Computed properties of CuAuZnSiSe4 (I-4)

This crystal was built from Cu2ZnGeS4 (I-4) by replacing 50% of the Cu by Au in an ordered pattern, then replacing S by Se, then replacing Ge by Si.

How was it computed?
We optimised the atoms and lattice with plane-wave r2SCAN, keeping the symmetry. For comparison we relaxed it with the hybrid HSE06 and PBEsol.

Computing times, on virtual CPUs of a shared AMD EPYC server
Method | k-points | One run
r2SCAN | 9×9×9 | 4.6 min on 1 CPU
PBEsol | 9×9×9 | 2.6 min on 1 CPU
r2SCAN+SOC | 9×9×9 | 3.6 min on 4 CPUs
HSE06 | 9×9×9 | 70 s on 16 CPUs
One run is the wall time to compute the 8-atom cell from scratch, at fixed geometry with those k-points, plus any analysis of its bands, orbitals and charges, which differs between methods.

Where are the atoms?
data_CuAuZnSiSe4
_symmetry_space_group_name_H-M 'I-4'
_symmetry_Int_Tables_number 82
_cell_length_a 5.652
_cell_length_b 5.652
_cell_length_c 11.246
_cell_angle_alpha 90
_cell_angle_beta 90
_cell_angle_gamma 90
loop_
_atom_site_label
_atom_site_fract_x
_atom_site_fract_y
_atom_site_fract_z
Se1 0.2504 0.2697 0.1357
Au1 0 0 0
Cu1 0.5 0 0.25
Zn1 0 0 0.5
Si1 0 0.5 0.25

What is known of its stability?
At 0 K, r2SCAN finds no imaginary vibration at the zone centre, though the machine-learned potential PET-MAD-S 1.6 finds a vibration that is very soft or unstable.

What does the calculation predict?
Property | r2SCAN | HSE06 | PBEsol
Band gap (eV) | 0.73 | 1.43 | 0.23
Formation energy (eV/atom) | −0.384 | −0.440 | −0.292
Volume per atom (Å³) | 22.45 | 22.75 | 22.01
Harmonic-mean electron mass (m_e) | 0.093 | 0.124 | n/a
Harmonic-mean hole mass (m_e) | 0.25 | 0.29 | n/a
Highest TO phonon at Γ (cm⁻¹) | 376 | n/a | 368

In r2SCAN the gap is direct; the valence edge is mainly Se p and Cu d.